Trigonal SrZnCdF6 from first principles

SrZnCdF6 was built from SrZn2F6 (P-31m) by replacing 50% of the Zn by Cd in an ordered pattern.

How was it computed?
Structure relaxed by HSE06 in our DFT code. Also run on that structure: G0W0@r2SCAN (VASP). Relaxed separately: r2SCAN (our DFT code).

Computing times, on virtual CPUs of a shared AMD EPYC server
Method | k-points | One run
HSE06 (our DFT code) | 6×6×5 | 68 s on 4 CPUs
r2SCAN (our DFT code) | 6×6×5 | 40 s on 1 CPU
GLLB-SC (GPAW) | 6×6×5 | not given
DD-RSH-CAM (our DFT code) | 3×3×3 | 63 s on 1 CPU
G0W0@r2SCAN (VASP) | 3×3×3 | not given
evGW0@r2SCAN (VASP) | 3×3×3 | not given
G0W0+BSE (VASP) | 4×4×4 | not given
One run is the wall time to compute the 9-atom cell from scratch, at fixed geometry with those k-points, plus any analysis of its bands, orbitals and charges, which differs between methods. One run of DD-RSH-CAM (our DFT code) leaves out the run for its permittivity. The time of a method with +BSE in its name includes its semilocal bands and screening, but not the run whose gap it borrows.

The G0W0@r2SCAN gap is rough, as its basis and k-mesh aren't fully converged.

Where are the atoms?
The crystal is trigonal (P312). Its primitive cell in POSCAR format:
SrZnCdF6
1.0
4.8456 0 -2.7976
-4.8456 0 -2.7976
0 5.1742 0
F Cd Zn Sr
6 1 1 1
Direct
0.3651 0.0244 0.2808
0.6593 0.0244 0.7192
0.9756 0.3407 0.2808
0.9756 0.6349 0.7192
0.6593 0.6349 0.2808
0.3651 0.3407 0.7192
0.3333 0.6667 0.5
0.6667 0.3333 0.5
0 0 0

What is known of its stability?
At 0 K, HSE06 finds no imaginary vibration at the zone centre. Its HSE06 energy of mixing from SrZn2F6 and SrCd2F6 in the P-31m structure is +7 meV/atom.

What does the calculation predict?
Band gap (eV): HSE06 gives 6.49, G0W0@r2SCAN gives 8.04, r2SCAN gives 4.85
Formation energy (eV/atom): HSE06 gives −2.944, r2SCAN gives −3.058
Volume per atom (Å³): HSE06 gives 15.59, r2SCAN gives 15.35
Harmonic-mean electron mass (m_e): r2SCAN gives 0.554

In HSE06 the gap is indirect. The self-consistent evGW0@r2SCAN in the program VASP gives a band gap of 8.58 eV. The hybrid DD-RSH-CAM in our DFT code disagrees on the band gap, giving 10.82 eV. Excitons were added by the Bethe-Salpeter equation (G0W0+BSE, in VASP), on PBEsol bands moved rigidly to the gap of G0W0@r2SCAN. In tests, such excitons' binding energies lay up to 35% above those of published calculations. The ions are held still. In a polar crystal their screening weakens the real binding, at times severalfold if it is well under 1 eV. The equation's k-mesh and limited bands can put its refractive index 5% off, or 10% near the absorption edge. Too narrow a borrowed gap puts the excitons too low by as much, and an index too high. In G0W0+BSE, the lowest direct exciton's binding energy is 1.63 eV and the mean refractive index at 589 nm is 1.49. The binding energy counts from the smallest direct gap, and that exciton is dark or weak.